Relaxed structures: NbAs2

Biaxial strain was applied to NbAs2 in the (001) plane. Positive strain is tensile. The atoms and the rest of the lattice relaxed, so that the only stress is the imposed one.

NbAs2 (C2/m), relaxed in BEEF-vdW (VASP):
{"group": "C2/m", "cell": {"a": 9.468, "b": 3.418, "c": 7.889, "beta": 119.46}, "sites": [["As", "4i", 0.0945, 0.5, 0.893], ["As", "4i", 0.1416, 0, 0.5285], ["Nb", "4i", 0.1566, 0, 0.1955]]}

NbAs2 (C2/m), relaxed in HSE06 (VASP):
{"group": "C2/m", "cell": {"a": 9.313, "b": 3.378, "c": 7.775, "beta": 119.47}, "sites": [["As", "4i", 0.0947, 0.5, 0.8931], ["As", "4i", 0.1404, 0, 0.5282], ["Nb", "4i", 0.1571, 0, 0.1963]]}

NbAs2 (C2/m), -1.2% biaxial strain in the (001) plane, relaxed in r2SCAN (VASP):
{"group": "C2/m", "cell": {"a": 9.258, "b": 3.374, "c": 7.848, "beta": 118.9}, "sites": [["As", "4i", 0.096, 0.5, 0.8957], ["As", "4i", 0.1411, 0, 0.5286], ["Nb", "4i", 0.1567, 0, 0.1965]]}

NbAs2 (C2/m), -1.2% biaxial strain in the (001) plane, relaxed in PBEsol (GPAW):
{"group": "C2/m", "cell": {"a": 9.218, "b": 3.323, "c": 7.784, "beta": 118.82}, "sites": [["As", "4i", 0.0959, 0.5, 0.8926], ["As", "4i", 0.1417, 0, 0.5283], ["Nb", "4i", 0.1563, 0, 0.1956]]}

NbAs2 (C2/m), -1.2% biaxial strain in the (001) plane, relaxed in BEEF-vdW (VASP):
{"group": "C2/m", "cell": {"a": 9.353, "b": 3.377, "c": 7.897, "beta": 118.88}, "sites": [["As", "4i", 0.0957, 0.5, 0.8939], ["As", "4i", 0.1419, 0, 0.5286], ["Nb", "4i", 0.1562, 0, 0.1957]]}

NbAs2 (C2/m), -1.2% biaxial strain in the (001) plane, relaxed in HSE06 (VASP):
{"group": "C2/m", "cell": {"a": 9.203, "b": 3.338, "c": 7.787, "beta": 118.92}, "sites": [["As", "4i", 0.0956, 0.5, 0.8938], ["As", "4i", 0.1407, 0, 0.528], ["Nb", "4i", 0.1567, 0, 0.1963]]}

NbAs2 (C2/m), +1.2% biaxial strain in the (001) plane, relaxed in r2SCAN (VASP):
{"group": "C2/m", "cell": {"a": 9.483, "b": 3.456, "c": 7.827, "beta": 120.04}, "sites": [["As", "4i", 0.0939, 0.5, 0.8943], ["As", "4i", 0.1403, 0, 0.5287], ["Nb", "4i", 0.1576, 0, 0.1964]]}

NbAs2 (C2/m), +1.2% biaxial strain in the (001) plane, relaxed in PBEsol (GPAW):
{"group": "C2/m", "cell": {"a": 9.442, "b": 3.404, "c": 7.759, "beta": 119.97}, "sites": [["As", "4i", 0.0936, 0.5, 0.8907], ["As", "4i", 0.1411, 0, 0.5284], ["Nb", "4i", 0.157, 0, 0.1952]]}

NbAs2 (C2/m), +1.2% biaxial strain in the (001) plane, relaxed in BEEF-vdW (VASP):
{"group": "C2/m", "cell": {"a": 9.58, "b": 3.46, "c": 7.883, "beta": 120.01}, "sites": [["As", "4i", 0.0935, 0.5, 0.8924], ["As", "4i", 0.1414, 0, 0.5286], ["Nb", "4i", 0.1568, 0, 0.1954]]}

NbAs2 (C2/m), +1.2% biaxial strain in the (001) plane, relaxed in HSE06 (VASP):
{"group": "C2/m", "cell": {"a": 9.427, "b": 3.419, "c": 7.766, "beta": 120.02}, "sites": [["As", "4i", 0.0935, 0.5, 0.8923], ["As", "4i", 0.1399, 0, 0.5282], ["Nb", "4i", 0.1575, 0, 0.1962]]}

NbAs2 (C2/m), +2.4% biaxial strain in the (001) plane, relaxed in r2SCAN (VASP):
{"group": "C2/m", "cell": {"a": 9.595, "b": 3.497, "c": 7.808, "beta": 120.56}, "sites": [["As", "4i", 0.092, 0.5, 0.893], ["As", "4i", 0.1399, 0, 0.5291], ["Nb", "4i", 0.1582, 0, 0.1966]]}

NbAs2 (C2/m), +2.4% biaxial strain in the (001) plane, relaxed in PBEsol (GPAW):
{"group": "C2/m", "cell": {"a": 9.554, "b": 3.444, "c": 7.732, "beta": 120.49}, "sites": [["As", "4i", 0.0911, 0.5, 0.889], ["As", "4i", 0.1405, 0, 0.5287], ["Nb", "4i", 0.158, 0, 0.1955]]}

NbAs2 (C2/m), +2.4% biaxial strain in the (001) plane, relaxed in BEEF-vdW (VASP):
{"group": "C2/m", "cell": {"a": 9.694, "b": 3.501, "c": 7.867, "beta": 120.53}, "sites": [["As", "4i", 0.0917, 0.5, 0.8913], ["As", "4i", 0.1411, 0, 0.529], ["Nb", "4i", 0.1574, 0, 0.1955]]}

NbAs2 (C2/m), +2.4% biaxial strain in the (001) plane, relaxed in HSE06 (VASP):
{"group": "C2/m", "cell": {"a": 9.538, "b": 3.459, "c": 7.743, "beta": 120.56}, "sites": [["As", "4i", 0.0916, 0.5, 0.8911], ["As", "4i", 0.1394, 0, 0.5287], ["Nb", "4i", 0.1582, 0, 0.1964]]}

NbAs2 (C2/m), +2.4% biaxial strain in the (001) plane, other dimensions held, relaxed in r2SCAN (VASP):
{"group": "C2/m", "cell": {"a": 9.595, "b": 3.497, "c": 7.882, "beta": 120.06}, "sites": [["As", "4i", 0.0933, 0.5, 0.8954], ["As", "4i", 0.1408, 0, 0.5293], ["Nb", "4i", 0.1575, 0, 0.1965]]}

NbAs2 (C2/m), +2.4% biaxial strain in the (001) plane, other dimensions held, relaxed in PBEsol (GPAW):
{"group": "C2/m", "cell": {"a": 9.554, "b": 3.444, "c": 7.815, "beta": 119.99}, "sites": [["As", "4i", 0.0934, 0.5, 0.8922], ["As", "4i", 0.1416, 0, 0.5289], ["Nb", "4i", 0.1568, 0, 0.1953]]}

NbAs2 (C2/m), +2.4% biaxial strain in the (001) plane, other dimensions held, relaxed in BEEF-vdW (VASP):
{"group": "C2/m", "cell": {"a": 9.694, "b": 3.501, "c": 7.935, "beta": 120.03}, "sites": [["As", "4i", 0.0931, 0.5, 0.8936], ["As", "4i", 0.142, 0, 0.5292], ["Nb", "4i", 0.1566, 0, 0.1954]]}

NbAs2 (C2/m), +2.4% biaxial strain in the (001) plane, other dimensions held, relaxed in HSE06 (VASP):
{"group": "C2/m", "cell": {"a": 9.538, "b": 3.459, "c": 7.82, "beta": 120.06}, "sites": [["As", "4i", 0.0936, 0.5, 0.894], ["As", "4i", 0.1404, 0, 0.5287], ["Nb", "4i", 0.1571, 0, 0.1962]]}
